VWAs8 (C2)

This crystal was derived from WP4 (C2/c) by replacing P by As, then replacing 50% of the W by V in an ordered pattern.

Method
Structure relaxed by r2SCAN in our DFT code. Also run on that structure: the hybrid HSE06 (our DFT code). Relaxed separately: PBEsol (our DFT code) and the machine-learned potential SevenNet-0.

Computing times, on virtual CPUs of a shared AMD EPYC server
Method | k-points | One run
r2SCAN (our DFT code) | 7×7×6 | 3.2 min on 1 CPU
r2SCAN (VASP) | 7×7×6 | not given
PBEsol (our DFT code) | 7×7×6 | 1.9 min on 1 CPU
r2SCAN+SOC (our DFT code) | 7×7×6 | 2 min on 6 CPUs
v2-sregTM (VASP) | 7×7×6 | not given
HSE06 (our DFT code) | 7×7×6 | 1.9 min on 12 CPUs
SevenNet-0 | n/a | under 1 s on 1 CPU
PBEsol+DMFT (w2dynamics) | 8×6×8 | not given
One run is the wall time to compute the 10-atom cell from scratch, at fixed geometry with those k-points, plus any analysis of its bands, orbitals and charges, which differs between methods. DMFT's k-points and times are for primitive cells, which can have fewer atoms, and one run covers its bands and all the iterations of its loop.

HSE06 tends to make a metal's bands too wide and its moments too large, so a GGA is often nearer to measurement. The density of states is a broadened average over interpolated bands, and can be 20% or more from the value at the Fermi level itself.

Structure
Monoclinic, C2 (No. 5), with a = 5.703 Å, b = 11.753 Å, c = 6.231 Å, β = 110.4°
As 4c (0.234, 0.4145, 0.575), 4c (0.232, 0.5878, 0.084), 4c (0.227, 0.2817, 0.060), 4c (0.272, 0.2162, 0.443)
V 2b (0, 0.0588, 1/2)
W 2a (0, 0.9408, 0)

Stability
At 0 K, SevenNet-0 finds almost no stiffness against one strain. Its r2SCAN energy of mixing from WAs4 and VAs4 in the C2/c structure is −6 meV/atom.

Properties
Method | Formation energy (eV/atom) | Volume per atom (Å³) | Density of states within 0.4 eV of E_F (states/eV per atom)
r2SCAN | −0.073 | 19.58 | 0.32
HSE06 | n/a | n/a | 0.27
PBEsol | −0.044 | 19.14 | 0.33
SevenNet-0 | −0.073 | 20.01 | n/a

It has no band gap in r2SCAN, and the states at the Fermi level are mainly V d and W d. It has none in HSE06 either. Dynamical mean-field theory (PBEsol+DMFT in w2dynamics; U = 4.9 eV and J = 0.64 eV on V d; a static U of 2 eV on As p) describes the paramagnet at 600 K. Such results depend on U and J, and some true Mott insulators stay metals. The paramagnet is a Fermi liquid. It has a mass enhancement of 1.3 and no large unscreened d moment.